Relaxed structures: SiO2

The crystal structure of SiO2 was changed from Ama2 to rutile, P41212 or P6222. The composition was held, and the atoms and the lattice relaxed within each structure's symmetry.

SiO2 (Ama2), relaxed in PBEsol+D3(BJ) (Quantum ESPRESSO):
{"group": "Ama2", "cell": {"a": 8.231, "b": 8.716, "c": 4.898}, "sites": [["O", "4a", 0, 0, 0.6215], ["O", "4b", 0.25, 0.3464, 0.9047], ["O", "8c", 0.0493, 0.21, 0.2458], ["Si", "8c", 0.0628, 0.3363, 0.0046]]}

SiO2 (P42/mnm), relaxed in PBEsol+D3(BJ) (Quantum ESPRESSO):
{"group": "P4_2/mnm", "cell": {"a": 4.175, "c": 2.672}, "sites": [["O", "4f", 0.1945, 0.8055, 0.5], ["Si", "2a", 0, 0, 0]]}

SiO2 (P41212), relaxed in PBEsol+D3(BJ) (Quantum ESPRESSO):
{"group": "P4_12_12", "cell": {"a": 4.9, "c": 6.753}, "sites": [["O", "8b", 0.13, 0.2336, 0.8079], ["Si", "4a", 0.1877, 0.8123, 0.25]]}

SiO2 (P6222), unstable to distortion according to a learned potential, relaxed in PBEsol+D3(BJ) (Quantum ESPRESSO):
{"group": "P6_222", "cell": {"a": 5.065, "c": 5.552}, "sites": [["O", "6j", 0.2069, 0.4137, 0.5], ["Si", "3c", 0, 0.5, "2/3"]]}
